Relaxed structures: VCo2Pt

In VCo2Pt, every V atom was replaced by Nb, Mo or W. Each began in the structure of VCo2Pt, and the atoms and the lattice relaxed within its symmetry.

VCo2Pt (P4/mmm), spin-polarized, relaxed in r2SCAN (VASP) (doubtful):
{"group": "P4/mmm", "cell": {"a": 3.686, "c": 3.66}, "sites": [["Co", "2e", 0, 0.5, 0.5], ["Pt", "1c", 0.5, 0.5, 0], ["V", "1a", 0, 0, 0]]}

VCo2Pt (P4/mmm), spin-polarized, relaxed in PBEsol (VASP):
{"group": "P4/mmm", "cell": {"a": 3.651, "c": 3.548}, "sites": [["Co", "2e", 0, 0.5, 0.5], ["Pt", "1c", 0.5, 0.5, 0], ["V", "1a", 0, 0, 0]]}

VCo2Pt (P4/mmm), spin-polarized, relaxed in r2SCAN-L (VASP) (doubtful):
{"group": "P4/mmm", "cell": {"a": 3.695, "c": 3.62}, "sites": [["Co", "2e", 0, 0.5, 0.5], ["Pt", "1c", 0.5, 0.5, 0], ["V", "1a", 0, 0, 0]]}

VCo2Pt (P4/mmm), spin-polarized, relaxed in AM05 (SIESTA):
{"group": "P4/mmm", "cell": {"a": 3.647, "c": 3.536}, "sites": [["Co", "2e", 0, 0.5, 0.5], ["Pt", "1c", 0.5, 0.5, 0], ["V", "1a", 0, 0, 0]]}

NbCo2Pt (P4/mmm), spin-polarized, relaxed in r2SCAN-L (VASP):
{"group": "P4/mmm", "cell": {"a": 3.827, "c": 3.638}, "sites": [["Co", "2e", 0, 0.5, 0.5], ["Nb", "1a", 0, 0, 0], ["Pt", "1c", 0.5, 0.5, 0]]}

MoCo2Pt (P4/mmm), spin-polarized, relaxed in PBEsol (VASP):
{"group": "P4/mmm", "cell": {"a": 3.76, "c": 3.521}, "sites": [["Co", "2e", 0, 0.5, 0.5], ["Mo", "1a", 0, 0, 0], ["Pt", "1c", 0.5, 0.5, 0]]}

MoCo2Pt (P4/mmm), spin-polarized, relaxed in r2SCAN-L (VASP) (doubtful):
{"group": "P4/mmm", "cell": {"a": 3.808, "c": 3.569}, "sites": [["Co", "2e", 0, 0.5, 0.5], ["Mo", "1a", 0, 0, 0], ["Pt", "1c", 0.5, 0.5, 0]]}

WCo2Pt (P4/mmm), relaxed in PBEsol (VASP):
{"group": "P4/mmm", "cell": {"a": 3.772, "c": 3.517}, "sites": [["Co", "2e", 0, 0.5, 0.5], ["Pt", "1c", 0.5, 0.5, 0], ["W", "1a", 0, 0, 0]]}

WCo2Pt (P4/mmm), relaxed in r2SCAN-L (VASP):
{"group": "P4/mmm", "cell": {"a": 3.811, "c": 3.541}, "sites": [["Co", "2e", 0, 0.5, 0.5], ["Pt", "1c", 0.5, 0.5, 0], ["W", "1a", 0, 0, 0]]}

WCo2Pt (P4/mmm), relaxed in AM05 (SIESTA):
{"group": "P4/mmm", "cell": {"a": 3.77, "c": 3.51}, "sites": [["Co", "2e", 0, 0.5, 0.5], ["Pt", "1c", 0.5, 0.5, 0], ["W", "1a", 0, 0, 0]]}

NbCo2Pt (P4/mmm), held on the lattice of VCo2Pt, spin-polarized, relaxed in r2SCAN (VASP):
{"group": "P4/mmm", "cell": {"a": 3.686, "c": 3.66}, "sites": [["Co", "2e", 0, 0.5, 0.5], ["Nb", "1a", 0, 0, 0], ["Pt", "1c", 0.5, 0.5, 0]]}

NbCo2Pt (P4/mmm), held on the lattice of VCo2Pt, spin-polarized, relaxed in PBEsol (VASP):
{"group": "P4/mmm", "cell": {"a": 3.651, "c": 3.548}, "sites": [["Co", "2e", 0, 0.5, 0.5], ["Nb", "1a", 0, 0, 0], ["Pt", "1c", 0.5, 0.5, 0]]}

NbCo2Pt (P4/mmm), held on the lattice of VCo2Pt, spin-polarized, relaxed in r2SCAN-L (VASP):
{"group": "P4/mmm", "cell": {"a": 3.695, "c": 3.62}, "sites": [["Co", "2e", 0, 0.5, 0.5], ["Nb", "1a", 0, 0, 0], ["Pt", "1c", 0.5, 0.5, 0]]}
